Computed properties of LaPdSi (P63/mmc)

The starting structure is a calculated one from the Alexandria database (agm002242225).

The geometry is from r2SCAN (our DFT code, 500 eV cutoff) under symmetry constraints. Single-point runs followed with the hybrid HSE06 (our DFT code). Values from PBEsol (our DFT code) and the machine-learned potential PET-OMat-S follow a separate relaxation.

Computing times, on virtual CPUs of a shared AMD EPYC server
Method | k-points | One run
r2SCAN (our DFT code) | 10×10×5 | 31 s on 1 CPU
r2SCAN (VASP) | 10×10×5 | not given
PBEsol (our DFT code) | 10×10×5 | 17 s on 1 CPU
MS-PBEl (VASP) | 10×10×5 | not given
r2SCAN+rVV10+SOC (our DFT code) | 10×10×5 | 53 s on 1 CPU
HSE06 (our DFT code) | 10×10×5 | 37 s on 8 CPUs
HSE12s (our DFT code) | 10×10×5 | 36 s on 8 CPUs
PET-OMat-S | n/a | under 1 s on 1 CPU
One run is the wall time to compute the 6-atom cell from scratch, at fixed geometry with those k-points, plus any analysis of its bands, orbitals and charges, which differs between methods.

HSE06 tends to make a metal's bands too wide and its moments too large, so a GGA is often nearer to measurement. The density of states is a broadened average over interpolated bands, and can be 20% or more from the value at the Fermi level itself.

The crystal is hexagonal (P63/mmc). Its primitive cell in fractional coordinates:
a, b, c = 4.239, 4.239, 8.698 Å; α, β, γ = 90°, 90°, 120°
Si 0.3333 0.6667 0.75
Si 0.6667 0.3333 0.25
Pd 0.3333 0.6667 0.25
Pd 0.6667 0.3333 0.75
La 0 0 0
La 0 0 0.5

Property | r2SCAN | HSE06 | PBEsol | PET-OMat-S
Formation energy (eV/atom) | −0.975 | n/a | −0.921 | −0.921
Volume per atom (Å³) | 22.56 | n/a | 21.77 | 22.60
Bulk modulus (GPa) | n/a | n/a | 99 | 85
Density of states at E_F (states/eV per atom) | 0.81 | 0.55 | 0.89 | n/a
Shear modulus (GPa) | n/a | n/a | 30 | 23
Debye temperature from elasticity (K) | n/a | n/a | 249 | 219
Highest phonon at Γ (cm⁻¹) | n/a | n/a | 311 | 290

It has no band gap in r2SCAN. It has none in HSE06 or HSE12s either.

At 0 K, PBEsol finds no imaginary vibration at the zone centre.